Relaxed structures: GaSe

The amount of Hg in a sheet of strained GaSe was varied, by putting it in place of one Ga atom in cells of 36, 16 and 8 atoms. In each cell the atoms relaxed at a fixed lattice.

A sheet of GaSe, under -1% of biaxial strain in its plane, relaxed in PBEsol (GPAW):
4
Lattice="3.7017 0 0 -1.8508 3.2058 0 0 0 17.8231" pbc="T T F"
Se 1.851 1.069 6.483
Ga 0 2.137 7.692
Ga 0 2.137 10.132
Se 1.851 1.069 11.34

Hg substituting for Ga in a sheet of GaSe, under -1% of biaxial strain in its plane, 5.56% Hg, spin-polarized, relaxed in PBEsol (GPAW):
36
Lattice="11.105 0 0 -5.5525 9.6173 0 0 0 17.8231" pbc="T T F"
Se 1.912 1.033 6.456
Se 9.193 1.033 6.456
Se 5.553 1.061 6.477
Se 0 4.345 6.456
Se 3.7 4.274 6.494
Se 7.405 4.274 6.494
Se -1.844 7.484 6.477
Se 1.844 7.484 6.477
Se 5.553 7.482 6.494
Ga 0 2.137 7.459
Ga 3.724 2.14 7.71
Ga 7.381 2.14 7.71
Ga 5.553 5.343 7.703
Ga -1.864 5.361 7.71
Ga 1.864 5.361 7.71
Ga -3.693 8.528 7.71
Ga 0 8.549 7.711
Ga 3.693 8.528 7.71
Hg 0 2.137 9.98
Ga 5.553 5.343 10.137
Ga 3.707 2.115 10.154
Ga 7.398 2.115 10.154
Ga -1.834 5.358 10.154
Ga 1.834 5.358 10.154
Ga 0 8.549 10.158
Ga -3.68 8.556 10.154
Ga 3.68 8.556 10.154
Se 3.698 4.272 11.326
Se 7.407 4.272 11.326
Se 5.553 7.484 11.326
Se 1.94 1.017 11.379
Se 9.165 1.017 11.379
Se 5.553 1.068 11.361
Se 0 4.377 11.379
Se -1.85 7.48 11.361
Se 1.85 7.48 11.361

Hg substituting for Ga in a sheet of GaSe, under -1% of biaxial strain in its plane, 12.5% Hg, spin-polarized, relaxed in PBEsol (GPAW):
16
Lattice="7.4034 0 0 -3.7017 6.4115 0 0 0 17.8231" pbc="T T F"
Se 1.908 1.036 6.41
Se 5.495 1.036 6.41
Se 0 4.34 6.41
Se 3.702 4.274 6.571
Ga 0 2.137 7.45
Ga 3.702 2.104 7.725
Ga -1.823 5.359 7.725
Ga 1.823 5.359 7.725
Hg 0 2.137 9.939
Ga 3.702 2.081 10.178
Ga -1.802 5.371 10.178
Ga 1.802 5.371 10.178
Se 3.702 4.274 11.298
Se 1.91 1.035 11.462
Se 5.494 1.035 11.462
Se 0 4.342 11.462

Hg substituting for Ga in a sheet of GaSe, under -1% of biaxial strain in its plane, 25% Hg, relaxed in PBEsol (GPAW):
8
Lattice="5.5525 3.2058 0 -1.8508 3.2058 0 0 0 17.8231" pbc="T T F"
Se 1.834 1.059 6.305
Se 3.615 4.225 6.525
Ga -0.006 2.134 7.524
Ga 3.588 2.072 7.718
Hg 0.179 2.24 10.016
Ga 3.636 2.099 10.179
Se 3.673 4.258 11.319
Se 1.99 1.149 11.707
